Crystal record: NbRu3Si2 (P4/mmm)

This crystal was modelled from TaRu3Si2 (P4/mmm) by replacing Ta by Nb.

Our DFT code relaxed the cell in r2SCAN, with our DFT code's soft PAW datasets, plane waves to 500 eV, Gaussian smearing of 0.1 eV. A copy was also relaxed with PBEsol (our DFT code).

Computing times, on virtual CPUs of a shared AMD EPYC server
Method | k-points | One run
r2SCAN (our DFT code) | 12×12×4 | 39 s on 1 CPU
PBEsol (our DFT code) | 12×12×4 | 26 s on 1 CPU
TPSS (VASP) | 12×12×4 | not given
v2-sregTM (VASP) | 12×12×4 | not given
HSE06 (our DFT code) | 10×10×3 | 68 s on 2 CPUs
HSEsol (our DFT code) | 10×10×3 | 47 s on 2 CPUs
One run is the wall time to compute the 6-atom cell from scratch, at fixed geometry with those k-points, plus any analysis of its bands, orbitals and charges, which differs between methods.

The plasma energy is the unscreened one, from the bands' slopes on the Fermi surface, which was sampled on a fine grid of its own, and not on the k-mesh. It is not the plasmon's energy, which is shifted by transitions between bands. Among metals that have been measured, Drude fits to optical data mostly come within 10% of such values for simple and noble metals. They are up to about 40% lower for transition metals and their compounds, and lower still for strongly correlated ones. The mean over directions is a root mean square, and can be far from the value in any one direction: here the values in the basal plane and along c differ by a factor of up to 2.1. The product ρλ of resistivity and mean free path follows from the Fermi surface alone, which was sampled on a fine grid of its own, and not on the k-mesh. It assumes one mean free path λ for all electrons, and gives neither ρ nor λ by itself. The smaller it is, the less resistivity a thin film's or wire's surfaces add. As a guide to real films it is rough: among metals that have been measured, fits to resistivity against thickness match it for some, and are larger for most, at times tenfold. The mean over directions is a harmonic one, and can be far from the value in any one direction: here the values in the basal plane and along c differ by a factor of up to 4.8.

The crystal is tetragonal, P4/mmm (No. 123), with a = 2.915 Å, c = 9.491 Å. Its sites are Si 2g (0, 0, 0.342); Ru 1d (1/2, 1/2, 1/2), 2h (1/2, 1/2, 0.198); Nb 1a (0, 0, 0).

Property | r2SCAN | PBEsol
Formation energy (eV/atom) | −0.565 | −0.585
Volume per atom (Å³) | 13.44 | 13.31
Drude plasma energy (mean over directions), in eV | 5.86 | 5.79
Resistivity times mean free path, ρλ (mean over directions), in 10⁻¹⁶ Ω m² | 9.1 | 9.2

It has no band gap in r2SCAN, and the states at the Fermi level are mainly Ru d and Nb d. It has none in HSE06 or HSEsol either.

At 0 K, PBEsol finds an imaginary vibration in a supercell of 300 atoms, which may only come from too few k-points.